Relaxed structures: InGa6P3As4

One point defect at a time was put into InGa6P3As4: Ga vacancy (site 6 of 6); P-on-As antisite (site 4 of 4). The perfect cell has 28 atoms. Its lattice was held, and the atoms relaxed.

A neutral Ga vacancy (site 6 of 6) in InGa6P3As4 (P1), 28-atom cell, relaxed in r2SCAN:
27
Lattice="-6.6071 1.9892 0.0047 0.0002 7.9575 -0.0005 1.2101 3.9795 -11.909" pbc="T T T"
P -1.178 7.947 -11.384
P -1.192 11.941 -11.414
Ga -1.731 5.96 -10.165
Ga -1.715 9.952 -10.181
As -4.194 5.957 -9.872
As -4.175 9.953 -9.857
Ga -4.861 7.954 -8.59
Ga -4.836 11.938 -8.573
P -0.563 5.97 -8.073
P -0.547 9.954 -8.097
Ga -1.064 3.969 -6.802
Ga -1.107 7.981 -6.827
As -3.514 3.989 -6.519
As -3.541 7.955 -6.537
In -4.353 9.949 -5.027
In -4.223 5.973 -4.937
P -0.135 4.009 -4.619
P -0.22 7.934 -4.645
Ga -0.626 1.996 -3.497
As -2.984 1.991 -2.793
As -2.68 5.982 -2.781
Ga -3.552 4.032 -1.556
Ga -3.618 7.908 -1.579
As -6.144 7.925 -1.441
As -6.021 3.984 -1.322
Ga -0.084 3.994 -0.065
Ga -0.076 7.922 -0.101

A neutral Ga vacancy (site 6 of 6) in InGa6P3As4 (P1), 28-atom cell, relaxed in PBEsol:
27
Lattice="-6.5946 1.985 -0.0005 0.0005 7.9416 -0.0002 1.1984 3.9711 -11.8702" pbc="T T T"
P -1.173 7.94 -11.354
P -1.181 11.904 -11.393
Ga -1.728 5.944 -10.146
Ga -1.712 9.936 -10.134
As -4.192 5.936 -9.865
As -4.176 9.939 -9.842
Ga -4.866 7.935 -8.576
Ga -4.843 11.915 -8.539
P -0.576 5.96 -8.045
P -0.56 9.944 -8.037
Ga -1.109 7.959 -6.781
Ga -1.071 3.982 -6.742
As -3.528 3.997 -6.481
As -3.55 7.936 -6.517
In -4.371 9.927 -4.987
In -4.253 5.973 -4.873
P -0.254 7.86 -4.579
P -0.181 4.081 -4.527
Ga -0.618 1.993 -3.501
As -2.971 1.979 -2.775
As -2.573 5.97 -2.819
Ga -3.54 4.05 -1.565
As -6.15 7.888 -1.58
Ga -3.617 7.852 -1.583
As -6.001 3.97 -1.332
Ga -0.072 4.01 -0.091
Ga -0.058 7.861 -0.139

A neutral P-on-As antisite (site 4 of 4) in InGa6P3As4 (P1), 28-atom cell, relaxed in r2SCAN:
28
Lattice="-6.6071 1.9892 0.0047 0.0002 7.9575 -0.0005 1.2101 3.9795 -11.909" pbc="T T T"
P -1.166 7.966 -11.395
P -1.16 11.928 -11.405
Ga -1.729 5.966 -10.188
Ga -1.722 9.95 -10.167
As -4.182 5.967 -9.853
As -4.179 9.95 -9.838
Ga -4.838 7.953 -8.583
Ga -4.834 11.943 -8.575
P -0.554 5.967 -8.101
P -0.549 9.949 -8.086
Ga -1.126 3.982 -6.868
Ga -1.132 7.956 -6.875
As -3.542 3.991 -6.513
As -3.543 7.945 -6.527
In -4.262 9.941 -5.061
In -4.233 5.975 -5.001
P -0.153 3.989 -4.69
P -0.169 7.947 -4.696
Ga -0.626 1.991 -3.462
Ga -0.68 5.967 -3.437
As -2.97 1.989 -2.793
P -2.963 5.966 -2.788
Ga -3.556 7.913 -1.556
Ga -3.553 4.023 -1.549
As -6.007 3.988 -1.315
As -6.016 7.948 -1.318
Ga -0.06 3.981 -0.03
Ga -0.047 7.956 -0.047

A neutral P-on-As antisite (site 4 of 4) in InGa6P3As4 (P1), 28-atom cell, relaxed in PBEsol:
28
Lattice="-6.5946 1.985 -0.0005 0.0005 7.9416 -0.0002 1.1984 3.9711 -11.8702" pbc="T T T"
P -1.173 7.95 -11.355
P -1.166 11.903 -11.366
Ga -1.733 5.953 -10.157
Ga -1.725 9.93 -10.133
As -4.181 5.954 -9.827
As -4.178 9.929 -9.811
Ga -4.839 7.936 -8.56
Ga -4.834 11.919 -8.55
P -0.562 5.954 -8.076
P -0.555 9.929 -8.058
Ga -1.132 7.939 -6.855
Ga -1.127 3.974 -6.848
As -3.541 3.984 -6.491
As -3.542 7.928 -6.507
In -4.229 5.964 -4.981
In -4.259 9.92 -5.043
P -0.154 3.982 -4.679
P -0.171 7.93 -4.684
Ga -0.626 1.988 -3.458
Ga -0.681 5.955 -3.432
As -2.965 1.985 -2.784
P -2.959 5.954 -2.78
Ga -3.549 7.895 -1.55
Ga -3.546 4.016 -1.543
As -5.997 3.981 -1.32
As -6.005 7.931 -1.323
Ga -0.049 7.941 -0.051
Ga -0.063 3.973 -0.032
